Relaxed structures: C26H8Br2F14N2O4

Hydrostatic pressure was applied to C26H8Br2F14N2O4. The atoms and the lattice relaxed at each pressure.

C26H8Br2F14N2O4 (P-1), relaxed in HSE06+D3 (VASP) (doubtful: two programs disagree under rVV10):
{"group": "P-1", "cell": {"a": 5.337, "b": 11.1, "c": 11.515, "alpha": 82.3, "beta": 79.75, "gamma": 77.36}, "sites": [["Br", "2i", 0.4633, 0.1233, 0.6653], ["C", "2i", 0.0017, 0.1815, 0.0451], ["C", "2i", 0.0244, 0.6671, 0.5933], ["C", "2i", 0.0673, 0.5311, 0.6248], ["C", "2i", 0.0872, 0.6407, 0.126], ["C", "2i", 0.0897, 0.8687, 0.5082], ["C", "2i", 0.1526, 0.0766, 0.423], ["C", "2i", 0.1641, 0.7586, 0.0541], ["C", "2i", 0.1776, 0.7373, 0.5208], ["C", "2i", 0.1954, 0.6089, 0.2426], ["C", "2i", 0.2196, 0.2798, 0.3457], ["C", "2i", 0.2319, 0.9474, 0.4319], ["C", "2i", 0.3076, 0.1557, 0.3505], ["C", "2i", 0.3402, 0.381, 0.2787], ["F", "2i", 0.0592, 0.2674, 0.1003], ["F", "2i", 0.1308, 0.89, 0.8752], ["F", "2i", 0.14, 0.8455, 0.1299], ["F", "2i", 0.1706, 0.5457, 0.0579], ["F", "2i", 0.1778, 0.3397, 0.852], ["F", "2i", 0.2224, 0.1098, 0.9991], ["F", "2i", 0.4143, 0.7301, 0.0049], ["H", "2i", 0.0992, 0.6791, 0.3021], ["H", "2i", 0.3644, 0.695, 0.4745], ["H", "2i", 0.4038, 0.6068, 0.2259], ["H", "2i", 0.4924, 0.1168, 0.3007], ["N", "2i", 0.1532, 0.4896, 0.2965], ["O", "2i", 0.2482, 0.4505, 0.5907], ["O", "2i", 0.4459, 0.6226, 0.7783]]}

C26H8Br2F14N2O4 (P-1), relaxed in r2SCAN+rVV10 (our DFT code):
{"group": "P-1", "cell": {"a": 5.276, "b": 10.806, "c": 11.149, "alpha": 86.05, "beta": 80.35, "gamma": 79.44}, "sites": [["Br", "2i", 0.4505, 0.1266, 0.6675], ["C", "2i", 0.0026, 0.8152, 0.953], ["C", "2i", 0.03, 0.6644, 0.5968], ["C", "2i", 0.0741, 0.5274, 0.6272], ["C", "2i", 0.0946, 0.8674, 0.5099], ["C", "2i", 0.0957, 0.6404, 0.1224], ["C", "2i", 0.1534, 0.0769, 0.4207], ["C", "2i", 0.1658, 0.7627, 0.0557], ["C", "2i", 0.186, 0.7353, 0.5238], ["C", "2i", 0.1955, 0.6155, 0.2438], ["C", "2i", 0.2188, 0.2825, 0.3426], ["C", "2i", 0.2363, 0.9464, 0.4313], ["C", "2i", 0.3097, 0.1567, 0.3476], ["C", "2i", 0.3418, 0.3846, 0.2758], ["F", "2i", 0.0609, 0.2778, 0.1014], ["F", "2i", 0.1259, 0.8536, 0.1385], ["F", "2i", 0.1398, 0.8823, 0.8698], ["F", "2i", 0.17, 0.3482, 0.8588], ["F", "2i", 0.1942, 0.5435, 0.049], ["F", "2i", 0.2157, 0.109, 0.0004], ["F", "2i", 0.4196, 0.7411, 0.0085], ["H", "2i", 0.0911, 0.6878, 0.3063], ["H", "2i", 0.3758, 0.6928, 0.4772], ["H", "2i", 0.4047, 0.617, 0.2302], ["H", "2i", 0.4979, 0.1174, 0.2978], ["N", "2i", 0.152, 0.494, 0.2948], ["O", "2i", 0.2576, 0.4461, 0.5926], ["O", "2i", 0.4424, 0.6182, 0.782]]}

C26H8Br2F14N2O4 (P-1), at 0.5 GPa, relaxed in HSE06+D3 (VASP):
{"group": "P-1", "cell": {"a": 5.281, "b": 10.954, "c": 11.305, "alpha": 83.89, "beta": 79.89, "gamma": 78.38}, "sites": [["Br", "2i", 0.4559, 0.1228, 0.6678], ["C", "2i", 0.0017, 0.819, 0.9534], ["C", "2i", 0.0295, 0.6654, 0.5943], ["C", "2i", 0.0734, 0.5289, 0.6254], ["C", "2i", 0.0902, 0.6418, 0.1242], ["C", "2i", 0.0931, 0.8683, 0.5086], ["C", "2i", 0.1526, 0.0773, 0.4218], ["C", "2i", 0.166, 0.7616, 0.0544], ["C", "2i", 0.1841, 0.7365, 0.5215], ["C", "2i", 0.1934, 0.613, 0.2436], ["C", "2i", 0.2181, 0.282, 0.3443], ["C", "2i", 0.2351, 0.9475, 0.4309], ["C", "2i", 0.3084, 0.1573, 0.3488], ["C", "2i", 0.3396, 0.3842, 0.2775], ["F", "2i", 0.0587, 0.2696, 0.1023], ["F", "2i", 0.136, 0.8501, 0.1338], ["F", "2i", 0.1383, 0.8889, 0.8722], ["F", "2i", 0.1765, 0.3421, 0.8554], ["F", "2i", 0.1814, 0.5458, 0.0536], ["F", "2i", 0.2192, 0.1074, 0.0001], ["F", "2i", 0.4191, 0.7357, 0.0055], ["H", "2i", 0.0922, 0.6839, 0.3047], ["H", "2i", 0.3735, 0.6947, 0.4747], ["H", "2i", 0.403, 0.6129, 0.2286], ["H", "2i", 0.4958, 0.1187, 0.2985], ["N", "2i", 0.1505, 0.4926, 0.2961], ["O", "2i", 0.257, 0.4483, 0.5909], ["O", "2i", 0.4443, 0.6185, 0.7801]]}

C26H8Br2F14N2O4 (P-1), at 0.5 GPa, relaxed in rVV10 (our DFT code):
{"group": "P-1", "cell": {"a": 5.24, "b": 10.89, "c": 11.049, "alpha": 85.91, "beta": 80.44, "gamma": 79.06}, "sites": [["Br", "2i", 0.4434, 0.127, 0.6727], ["C", "2i", 0.0039, 0.1789, 0.0501], ["C", "2i", 0.03, 0.664, 0.5954], ["C", "2i", 0.0761, 0.5273, 0.6264], ["C", "2i", 0.0954, 0.8672, 0.5086], ["C", "2i", 0.0955, 0.6427, 0.1204], ["C", "2i", 0.1557, 0.0769, 0.4206], ["C", "2i", 0.1619, 0.7665, 0.0542], ["C", "2i", 0.1877, 0.7351, 0.5221], ["C", "2i", 0.1977, 0.6157, 0.2434], ["C", "2i", 0.2227, 0.2826, 0.3434], ["C", "2i", 0.2388, 0.9463, 0.4298], ["C", "2i", 0.3142, 0.1567, 0.3477], ["C", "2i", 0.3472, 0.3842, 0.2759], ["F", "2i", 0.0719, 0.2717, 0.1054], ["F", "2i", 0.1194, 0.8564, 0.141], ["F", "2i", 0.1377, 0.8873, 0.8641], ["F", "2i", 0.1767, 0.3464, 0.8602], ["F", "2i", 0.1969, 0.5464, 0.0437], ["F", "2i", 0.2256, 0.1005, 0.003], ["F", "2i", 0.4213, 0.7462, 0.0061], ["H", "2i", 0.0931, 0.6876, 0.3073], ["H", "2i", 0.3804, 0.6926, 0.4752], ["H", "2i", 0.4097, 0.6163, 0.2296], ["H", "2i", 0.4955, 0.8829, 0.7031], ["N", "2i", 0.1537, 0.4942, 0.2948], ["O", "2i", 0.2639, 0.4456, 0.5918], ["O", "2i", 0.433, 0.6189, 0.7825]]}

C26H8Br2F14N2O4 (P-1), at 0.5 GPa, relaxed in r2SCAN+D3(BJ) (our DFT code):
{"group": "P-1", "cell": {"a": 5.248, "b": 10.806, "c": 11.098, "alpha": 85.76, "beta": 80.4, "gamma": 79.31}, "sites": [["Br", "2i", 0.4492, 0.1259, 0.6691], ["C", "2i", 0, 0.8174, 0.9515], ["C", "2i", 0.0298, 0.6637, 0.5959], ["C", "2i", 0.0746, 0.5266, 0.6267], ["C", "2i", 0.0947, 0.8672, 0.5093], ["C", "2i", 0.0951, 0.6417, 0.1217], ["C", "2i", 0.1542, 0.0773, 0.4208], ["C", "2i", 0.1648, 0.7644, 0.0545], ["C", "2i", 0.1864, 0.735, 0.523], ["C", "2i", 0.1958, 0.6166, 0.2437], ["C", "2i", 0.2204, 0.2833, 0.3434], ["C", "2i", 0.2371, 0.9466, 0.4307], ["C", "2i", 0.3114, 0.1575, 0.348], ["C", "2i", 0.3437, 0.3857, 0.2763], ["F", "2i", 0.0651, 0.2753, 0.1025], ["F", "2i", 0.1252, 0.8548, 0.1377], ["F", "2i", 0.1382, 0.8841, 0.8674], ["F", "2i", 0.1718, 0.347, 0.8594], ["F", "2i", 0.1943, 0.5451, 0.0482], ["F", "2i", 0.2185, 0.1062, 0.0021], ["F", "2i", 0.4195, 0.7428, 0.0069], ["H", "2i", 0.0906, 0.6886, 0.3061], ["H", "2i", 0.377, 0.6928, 0.4763], ["H", "2i", 0.4056, 0.6182, 0.2302], ["H", "2i", 0.4998, 0.8818, 0.7019], ["N", "2i", 0.1527, 0.4951, 0.2953], ["O", "2i", 0.2595, 0.4455, 0.5924], ["O", "2i", 0.4396, 0.617, 0.7817]]}

C26H8Br2F14N2O4 (P-1), at 0.5 GPa, relaxed in r2SCAN+rVV10 (our DFT code):
{"group": "P-1", "cell": {"a": 5.232, "b": 10.678, "c": 10.976, "alpha": 87.38, "beta": 80.54, "gamma": 80.26}, "sites": [["Br", "2i", 0.4455, 0.1266, 0.6695], ["C", "2i", 0.0037, 0.8167, 0.9512], ["C", "2i", 0.0329, 0.6631, 0.5981], ["C", "2i", 0.0772, 0.5255, 0.6282], ["C", "2i", 0.0969, 0.867, 0.5105], ["C", "2i", 0.0974, 0.6422, 0.1208], ["C", "2i", 0.1532, 0.0772, 0.4194], ["C", "2i", 0.1648, 0.7668, 0.0564], ["C", "2i", 0.1902, 0.7347, 0.5249], ["C", "2i", 0.1958, 0.619, 0.2442], ["C", "2i", 0.2185, 0.284, 0.3413], ["C", "2i", 0.2383, 0.9463, 0.4305], ["C", "2i", 0.3105, 0.1577, 0.3459], ["C", "2i", 0.3425, 0.387, 0.2744], ["F", "2i", 0.0657, 0.279, 0.1019], ["F", "2i", 0.1175, 0.8587, 0.1425], ["F", "2i", 0.1462, 0.8801, 0.8654], ["F", "2i", 0.1693, 0.3497, 0.8611], ["F", "2i", 0.2009, 0.545, 0.0446], ["F", "2i", 0.2125, 0.1038, 0.0032], ["F", "2i", 0.421, 0.7485, 0.0105], ["H", "2i", 0.0894, 0.6921, 0.3082], ["H", "2i", 0.3818, 0.6924, 0.4779], ["H", "2i", 0.406, 0.6217, 0.2313], ["H", "2i", 0.4995, 0.8817, 0.7041], ["N", "2i", 0.1514, 0.4966, 0.2941], ["O", "2i", 0.2625, 0.4441, 0.5932], ["O", "2i", 0.4403, 0.6154, 0.784]]}

C26H8Br2F14N2O4 (P-1), at 0.5 GPa, relaxed in LDA (CP2K):
{"group": "P-1", "cell": {"a": 5.15, "b": 10.516, "c": 10.815, "alpha": 88.39, "beta": 80.55, "gamma": 80.69}, "sites": [["Br", "2i", 0.4351, 0.1278, 0.6708], ["C", "2i", 0.0074, 0.8187, 0.9509], ["C", "2i", 0.0357, 0.6606, 0.5987], ["C", "2i", 0.0803, 0.5226, 0.6289], ["C", "2i", 0.0992, 0.866, 0.5104], ["C", "2i", 0.1005, 0.6443, 0.1194], ["C", "2i", 0.1548, 0.0778, 0.4194], ["C", "2i", 0.171, 0.7694, 0.0557], ["C", "2i", 0.1947, 0.7329, 0.5246], ["C", "2i", 0.1994, 0.6218, 0.2432], ["C", "2i", 0.2199, 0.286, 0.3405], ["C", "2i", 0.242, 0.9459, 0.4303], ["C", "2i", 0.3139, 0.1584, 0.3457], ["C", "2i", 0.3456, 0.389, 0.2738], ["F", "2i", 0.0661, 0.279, 0.1031], ["F", "2i", 0.1252, 0.8632, 0.1442], ["F", "2i", 0.153, 0.8821, 0.8636], ["F", "2i", 0.1714, 0.3464, 0.8622], ["F", "2i", 0.2036, 0.5452, 0.0409], ["F", "2i", 0.2105, 0.0998, 0.001], ["F", "2i", 0.431, 0.75, 0.0079], ["H", "2i", 0.0948, 0.698, 0.3095], ["H", "2i", 0.3921, 0.6898, 0.4765], ["H", "2i", 0.4161, 0.6234, 0.2296], ["H", "2i", 0.4907, 0.8823, 0.705], ["N", "2i", 0.152, 0.4995, 0.2932], ["O", "2i", 0.2692, 0.4393, 0.5937], ["O", "2i", 0.4321, 0.6131, 0.7849]]}

C26H8Br2F14N2O4 (P-1), at 1 GPa, relaxed in HSE06+D3 (VASP):
{"group": "P-1", "cell": {"a": 5.253, "b": 10.796, "c": 11.106, "alpha": 85.65, "beta": 80.02, "gamma": 79.33}, "sites": [["Br", "2i", 0.4509, 0.1237, 0.6697], ["C", "2i", 0.0016, 0.8189, 0.9517], ["C", "2i", 0.0327, 0.664, 0.5957], ["C", "2i", 0.0771, 0.5269, 0.6267], ["C", "2i", 0.0932, 0.6421, 0.1217], ["C", "2i", 0.0954, 0.8677, 0.5091], ["C", "2i", 0.1526, 0.0776, 0.4207], ["C", "2i", 0.1633, 0.7651, 0.055], ["C", "2i", 0.1883, 0.7355, 0.5225], ["C", "2i", 0.1923, 0.6164, 0.2434], ["C", "2i", 0.2175, 0.2835, 0.343], ["C", "2i", 0.2372, 0.9471, 0.4302], ["C", "2i", 0.3093, 0.1581, 0.3473], ["C", "2i", 0.3397, 0.3864, 0.2761], ["F", "2i", 0.0627, 0.2734, 0.1032], ["F", "2i", 0.1228, 0.855, 0.1386], ["F", "2i", 0.142, 0.8857, 0.868], ["F", "2i", 0.1735, 0.347, 0.8594], ["F", "2i", 0.1937, 0.5458, 0.0476], ["F", "2i", 0.2177, 0.1044, 0.0021], ["F", "2i", 0.4187, 0.7438, 0.0073], ["H", "2i", 0.0877, 0.6885, 0.306], ["H", "2i", 0.3795, 0.6936, 0.4756], ["H", "2i", 0.402, 0.6181, 0.2296], ["H", "2i", 0.4985, 0.1193, 0.2969], ["N", "2i", 0.149, 0.4951, 0.295], ["O", "2i", 0.2622, 0.4458, 0.5919], ["O", "2i", 0.4428, 0.6158, 0.7817]]}

C26H8Br2F14N2O4 (P-1), at 1 GPa, relaxed in rVV10 (our DFT code):
{"group": "P-1", "cell": {"a": 5.205, "b": 10.765, "c": 10.931, "alpha": 87.26, "beta": 80.72, "gamma": 79.9}, "sites": [["Br", "2i", 0.4398, 0.1274, 0.6734], ["C", "2i", 0.0017, 0.1788, 0.0507], ["C", "2i", 0.0327, 0.663, 0.5969], ["C", "2i", 0.0787, 0.5258, 0.6275], ["C", "2i", 0.0974, 0.6435, 0.1195], ["C", "2i", 0.0974, 0.8669, 0.5095], ["C", "2i", 0.1551, 0.0771, 0.4195], ["C", "2i", 0.1615, 0.7692, 0.0556], ["C", "2i", 0.1913, 0.7345, 0.5236], ["C", "2i", 0.1977, 0.6185, 0.244], ["C", "2i", 0.2218, 0.2838, 0.3421], ["C", "2i", 0.2402, 0.946, 0.4295], ["C", "2i", 0.3141, 0.1573, 0.3463], ["C", "2i", 0.347, 0.386, 0.2748], ["F", "2i", 0.0744, 0.2742, 0.105], ["F", "2i", 0.1124, 0.8604, 0.145], ["F", "2i", 0.1445, 0.8842, 0.8617], ["F", "2i", 0.1752, 0.3488, 0.8622], ["F", "2i", 0.2037, 0.5466, 0.0407], ["F", "2i", 0.2213, 0.0972, 0.0049], ["F", "2i", 0.4227, 0.7518, 0.0092], ["H", "2i", 0.0911, 0.6913, 0.3089], ["H", "2i", 0.3852, 0.6921, 0.4765], ["H", "2i", 0.4103, 0.6206, 0.2312], ["H", "2i", 0.4944, 0.8824, 0.7044], ["N", "2i", 0.1529, 0.4962, 0.2942], ["O", "2i", 0.2676, 0.4438, 0.5926], ["O", "2i", 0.4325, 0.6168, 0.7842]]}

C26H8Br2F14N2O4 (P-1), at 1 GPa, relaxed in r2SCAN+D3(BJ) (our DFT code):
{"group": "P-1", "cell": {"a": 5.211, "b": 10.684, "c": 10.949, "alpha": 87.08, "beta": 80.61, "gamma": 80.09}, "sites": [["Br", "2i", 0.4448, 0.1261, 0.6705], ["C", "2i", 0.0013, 0.818, 0.9501], ["C", "2i", 0.0327, 0.6626, 0.5972], ["C", "2i", 0.0777, 0.525, 0.6276], ["C", "2i", 0.0965, 0.6429, 0.1204], ["C", "2i", 0.0969, 0.8669, 0.5099], ["C", "2i", 0.1539, 0.0775, 0.4197], ["C", "2i", 0.1638, 0.7675, 0.0554], ["C", "2i", 0.1903, 0.7344, 0.5241], ["C", "2i", 0.1954, 0.6197, 0.2442], ["C", "2i", 0.2198, 0.2846, 0.3422], ["C", "2i", 0.239, 0.9464, 0.4302], ["C", "2i", 0.3118, 0.1582, 0.3466], ["C", "2i", 0.3439, 0.3877, 0.2752], ["F", "2i", 0.0684, 0.2773, 0.103], ["F", "2i", 0.1176, 0.8591, 0.1414], ["F", "2i", 0.1439, 0.8815, 0.864], ["F", "2i", 0.1712, 0.3489, 0.8615], ["F", "2i", 0.2005, 0.5458, 0.0446], ["F", "2i", 0.2155, 0.1025, 0.0043], ["F", "2i", 0.4207, 0.7487, 0.0091], ["H", "2i", 0.0884, 0.6926, 0.3078], ["H", "2i", 0.3824, 0.6923, 0.4772], ["H", "2i", 0.406, 0.6225, 0.2314], ["H", "2i", 0.4978, 0.8811, 0.7034], ["N", "2i", 0.1517, 0.4973, 0.2947], ["O", "2i", 0.2641, 0.4436, 0.5931], ["O", "2i", 0.4384, 0.6146, 0.7834]]}

C26H8Br2F14N2O4 (P-1), at 1 GPa, relaxed in r2SCAN+rVV10 (our DFT code):
{"group": "P-1", "cell": {"a": 5.186, "b": 10.611, "c": 10.855, "alpha": 87.98, "beta": 80.85, "gamma": 80.51}, "sites": [["Br", "2i", 0.4422, 0.1275, 0.6709], ["C", "2i", 0.001, 0.8181, 0.9495], ["C", "2i", 0.0328, 0.6623, 0.5984], ["C", "2i", 0.0776, 0.5244, 0.6287], ["C", "2i", 0.0977, 0.8666, 0.5106], ["C", "2i", 0.0983, 0.643, 0.1194], ["C", "2i", 0.154, 0.0772, 0.4189], ["C", "2i", 0.163, 0.7691, 0.056], ["C", "2i", 0.1918, 0.7339, 0.5252], ["C", "2i", 0.1975, 0.6208, 0.2441], ["C", "2i", 0.2209, 0.2847, 0.3412], ["C", "2i", 0.2399, 0.9458, 0.43], ["C", "2i", 0.313, 0.1577, 0.3455], ["C", "2i", 0.3456, 0.3879, 0.2741], ["F", "2i", 0.0725, 0.2789, 0.1028], ["F", "2i", 0.1124, 0.8613, 0.1442], ["F", "2i", 0.1457, 0.8794, 0.8619], ["F", "2i", 0.17, 0.3508, 0.8628], ["F", "2i", 0.205, 0.5457, 0.0417], ["F", "2i", 0.2145, 0.1002, 0.0052], ["F", "2i", 0.4212, 0.7524, 0.0106], ["H", "2i", 0.09, 0.6944, 0.3088], ["H", "2i", 0.3849, 0.6913, 0.4783], ["H", "2i", 0.4091, 0.624, 0.2317], ["H", "2i", 0.4956, 0.8821, 0.7046], ["N", "2i", 0.1531, 0.4979, 0.2939], ["O", "2i", 0.265, 0.4427, 0.594], ["O", "2i", 0.436, 0.6145, 0.7849]]}

C26H8Br2F14N2O4 (P-1), at 1 GPa, relaxed in LDA (CP2K):
{"group": "P-1", "cell": {"a": 5.109, "b": 10.461, "c": 10.71, "alpha": 89.01, "beta": 80.95, "gamma": 80.98}, "sites": [["Br", "2i", 0.4324, 0.1282, 0.6717], ["C", "2i", 0.0058, 0.8196, 0.9499], ["C", "2i", 0.0367, 0.6603, 0.5993], ["C", "2i", 0.0812, 0.5219, 0.6292], ["C", "2i", 0.1002, 0.6453, 0.1195], ["C", "2i", 0.1005, 0.8659, 0.5109], ["C", "2i", 0.1547, 0.0777, 0.4186], ["C", "2i", 0.1682, 0.7716, 0.057], ["C", "2i", 0.1969, 0.7327, 0.5254], ["C", "2i", 0.2006, 0.6233, 0.2443], ["C", "2i", 0.2205, 0.2862, 0.3399], ["C", "2i", 0.2432, 0.9456, 0.4299], ["C", "2i", 0.3147, 0.1583, 0.3448], ["C", "2i", 0.347, 0.3895, 0.2733], ["F", "2i", 0.0723, 0.2793, 0.1028], ["F", "2i", 0.1169, 0.8657, 0.1475], ["F", "2i", 0.1556, 0.8798, 0.861], ["F", "2i", 0.1732, 0.3466, 0.8622], ["F", "2i", 0.2048, 0.546, 0.0396], ["F", "2i", 0.2105, 0.0959, 0.0038], ["F", "2i", 0.4304, 0.7543, 0.0107], ["H", "2i", 0.0954, 0.6996, 0.3117], ["H", "2i", 0.3955, 0.6894, 0.4772], ["H", "2i", 0.4185, 0.6252, 0.2311], ["H", "2i", 0.4889, 0.8828, 0.7059], ["N", "2i", 0.1528, 0.5004, 0.2934], ["O", "2i", 0.2714, 0.4384, 0.5939], ["O", "2i", 0.43, 0.6127, 0.7862]]}

C26H8Br2F14N2O4 (P-1), at 2 GPa, relaxed in HSE06+D3 (VASP) (doubtful: two programs disagree under rVV10):
{"group": "P-1", "cell": {"a": 5.176, "b": 10.625, "c": 10.888, "alpha": 87.58, "beta": 80.67, "gamma": 80.38}, "sites": [["Br", "2i", 0.4445, 0.1252, 0.6709], ["C", "2i", 0.0021, 0.8196, 0.9503], ["C", "2i", 0.0359, 0.6628, 0.5978], ["C", "2i", 0.0799, 0.5249, 0.6282], ["C", "2i", 0.0959, 0.6436, 0.1204], ["C", "2i", 0.0983, 0.8672, 0.5103], ["C", "2i", 0.1521, 0.0774, 0.4189], ["C", "2i", 0.1604, 0.7699, 0.0576], ["C", "2i", 0.1934, 0.7345, 0.5244], ["C", "2i", 0.1943, 0.6199, 0.2445], ["C", "2i", 0.2174, 0.2843, 0.3407], ["C", "2i", 0.2397, 0.9463, 0.4295], ["C", "2i", 0.31, 0.158, 0.3447], ["C", "2i", 0.341, 0.388, 0.2739], ["F", "2i", 0.0713, 0.2766, 0.1021], ["F", "2i", 0.1073, 0.8612, 0.1458], ["F", "2i", 0.1504, 0.8803, 0.8632], ["F", "2i", 0.1727, 0.3504, 0.862], ["F", "2i", 0.2039, 0.5471, 0.0425], ["F", "2i", 0.2141, 0.0979, 0.0062], ["F", "2i", 0.4199, 0.7539, 0.0134], ["H", "2i", 0.0877, 0.693, 0.3092], ["H", "2i", 0.3866, 0.6922, 0.4771], ["H", "2i", 0.4061, 0.6228, 0.2322], ["H", "2i", 0.499, 0.8814, 0.7061], ["N", "2i", 0.1493, 0.4973, 0.294], ["O", "2i", 0.267, 0.4432, 0.5927], ["O", "2i", 0.44, 0.6143, 0.7852]]}

C26H8Br2F14N2O4 (P-1), at 2 GPa, relaxed in rVV10 (our DFT code) (doubtful: two programs disagree under rVV10):
{"group": "P-1", "cell": {"a": 5.146, "b": 10.652, "c": 10.735, "alpha": 88.43, "beta": 81.2, "gamma": 80.39}, "sites": [["Br", "2i", 0.4348, 0.1287, 0.6751], ["C", "2i", 0.0036, 0.1771, 0.0521], ["C", "2i", 0.0337, 0.662, 0.5981], ["C", "2i", 0.0795, 0.5242, 0.6286], ["C", "2i", 0.0993, 0.8665, 0.5102], ["C", "2i", 0.1002, 0.6447, 0.118], ["C", "2i", 0.1555, 0.0768, 0.4183], ["C", "2i", 0.1603, 0.7728, 0.0565], ["C", "2i", 0.1947, 0.7336, 0.5249], ["C", "2i", 0.2013, 0.6209, 0.2444], ["C", "2i", 0.2239, 0.2844, 0.3413], ["C", "2i", 0.2425, 0.9452, 0.4288], ["C", "2i", 0.3164, 0.1571, 0.345], ["C", "2i", 0.3505, 0.3869, 0.2739], ["F", "2i", 0.0826, 0.2747, 0.105], ["F", "2i", 0.105, 0.8645, 0.1495], ["F", "2i", 0.1459, 0.8824, 0.8574], ["F", "2i", 0.1743, 0.3503, 0.8642], ["F", "2i", 0.2107, 0.5477, 0.0363], ["F", "2i", 0.2216, 0.0919, 0.0067], ["F", "2i", 0.424, 0.7583, 0.0112], ["H", "2i", 0.0939, 0.6946, 0.311], ["H", "2i", 0.3908, 0.6908, 0.478], ["H", "2i", 0.4158, 0.6232, 0.2323], ["H", "2i", 0.4902, 0.8833, 0.7059], ["N", "2i", 0.1553, 0.4978, 0.2938], ["O", "2i", 0.2707, 0.4416, 0.5939], ["O", "2i", 0.4273, 0.6162, 0.7859]]}

C26H8Br2F14N2O4 (P-1), at 2 GPa, relaxed in r2SCAN+D3(BJ) (our DFT code) (doubtful: two programs disagree under rVV10):
{"group": "P-1", "cell": {"a": 5.138, "b": 10.531, "c": 10.754, "alpha": 88.81, "beta": 81.2, "gamma": 81.07}, "sites": [["Br", "2i", 0.4387, 0.127, 0.6719], ["C", "2i", 0.0015, 0.8195, 0.9493], ["C", "2i", 0.0358, 0.6616, 0.5992], ["C", "2i", 0.0804, 0.5232, 0.6289], ["C", "2i", 0.0983, 0.6445, 0.1195], ["C", "2i", 0.0998, 0.8666, 0.5111], ["C", "2i", 0.1534, 0.0773, 0.4179], ["C", "2i", 0.1612, 0.7722, 0.0581], ["C", "2i", 0.1954, 0.7337, 0.526], ["C", "2i", 0.1972, 0.6231, 0.2453], ["C", "2i", 0.2198, 0.2855, 0.3401], ["C", "2i", 0.2414, 0.9458, 0.4294], ["C", "2i", 0.3126, 0.1583, 0.3442], ["C", "2i", 0.3453, 0.3893, 0.2732], ["F", "2i", 0.0767, 0.279, 0.102], ["F", "2i", 0.1049, 0.8648, 0.1484], ["F", "2i", 0.1513, 0.8776, 0.8603], ["F", "2i", 0.1714, 0.3515, 0.8635], ["F", "2i", 0.2083, 0.5474, 0.0401], ["F", "2i", 0.2126, 0.0958, 0.0073], ["F", "2i", 0.4218, 0.7579, 0.0147], ["H", "2i", 0.0884, 0.6969, 0.3109], ["H", "2i", 0.3895, 0.6915, 0.4788], ["H", "2i", 0.4098, 0.6272, 0.2338], ["H", "2i", 0.495, 0.8815, 0.706], ["N", "2i", 0.1521, 0.4995, 0.2941], ["O", "2i", 0.2688, 0.4413, 0.5939], ["O", "2i", 0.4355, 0.6129, 0.7866]]}

C26H8Br2F14N2O4 (P-1), at 2 GPa, relaxed in r2SCAN+rVV10 (our DFT code):
{"group": "P-1", "cell": {"a": 5.115, "b": 10.485, "c": 10.686, "alpha": 89.35, "beta": 81.36, "gamma": 81.35}, "sites": [["Br", "2i", 0.4362, 0.1275, 0.6722], ["C", "2i", 0.0009, 0.8199, 0.9489], ["C", "2i", 0.0361, 0.6614, 0.6], ["C", "2i", 0.0804, 0.5228, 0.6294], ["C", "2i", 0.0994, 0.6448, 0.119], ["C", "2i", 0.1007, 0.8665, 0.5117], ["C", "2i", 0.1534, 0.0772, 0.4172], ["C", "2i", 0.1614, 0.7733, 0.0584], ["C", "2i", 0.1969, 0.7335, 0.5268], ["C", "2i", 0.1988, 0.6241, 0.2455], ["C", "2i", 0.2206, 0.2857, 0.3394], ["C", "2i", 0.2422, 0.9455, 0.4293], ["C", "2i", 0.3136, 0.158, 0.3432], ["C", "2i", 0.3468, 0.3896, 0.2726], ["F", "2i", 0.0799, 0.2796, 0.1018], ["F", "2i", 0.1038, 0.8663, 0.1499], ["F", "2i", 0.1515, 0.8767, 0.8588], ["F", "2i", 0.1711, 0.3522, 0.8642], ["F", "2i", 0.2106, 0.5474, 0.0385], ["F", "2i", 0.2123, 0.0942, 0.0075], ["F", "2i", 0.4229, 0.7598, 0.015], ["H", "2i", 0.0893, 0.6984, 0.3118], ["H", "2i", 0.392, 0.6911, 0.4795], ["H", "2i", 0.4124, 0.6285, 0.2342], ["H", "2i", 0.4932, 0.882, 0.7071], ["N", "2i", 0.1533, 0.5001, 0.2938], ["O", "2i", 0.2697, 0.4407, 0.5942], ["O", "2i", 0.4333, 0.6126, 0.7877]]}

C26H8Br2F14N2O4 (P-1), at 2 GPa, relaxed in LDA (CP2K):
{"group": "P-1", "cell": {"a": 5.038, "b": 10.372, "c": 10.545, "alpha": 90.09, "beta": 98.35, "gamma": 98.52}, "sites": [["Br", "2i", 0.4281, 0.871, 0.3267], ["C", "2i", 0.0019, 0.179, 0.0512], ["C", "2i", 0.0379, 0.3402, 0.3999], ["C", "2i", 0.0826, 0.479, 0.3703], ["C", "2i", 0.1009, 0.3543, 0.8816], ["C", "2i", 0.1023, 0.1343, 0.4885], ["C", "2i", 0.1548, 0.9226, 0.5825], ["C", "2i", 0.1637, 0.2253, 0.9411], ["C", "2i", 0.2002, 0.2678, 0.4737], ["C", "2i", 0.2016, 0.3747, 0.7546], ["C", "2i", 0.2221, 0.7134, 0.6607], ["C", "2i", 0.245, 0.0551, 0.5708], ["C", "2i", 0.3165, 0.842, 0.6565], ["C", "2i", 0.3497, 0.6099, 0.7273], ["F", "2i", 0.0827, 0.72, 0.8974], ["F", "2i", 0.1047, 0.1311, 0.8472], ["F", "2i", 0.1563, 0.123, 0.1423], ["F", "2i", 0.1745, 0.6495, 0.1352], ["F", "2i", 0.2124, 0.453, 0.9641], ["F", "2i", 0.2128, 0.9091, 0.9934], ["F", "2i", 0.4291, 0.239, 0.9848], ["H", "2i", 0.0929, 0.298, 0.686], ["H", "2i", 0.4006, 0.3115, 0.5219], ["H", "2i", 0.4214, 0.3711, 0.7659], ["H", "2i", 0.4855, 0.1163, 0.2926], ["N", "2i", 0.1541, 0.4984, 0.7065], ["O", "2i", 0.2748, 0.563, 0.4057], ["O", "2i", 0.4259, 0.3876, 0.2122]]}
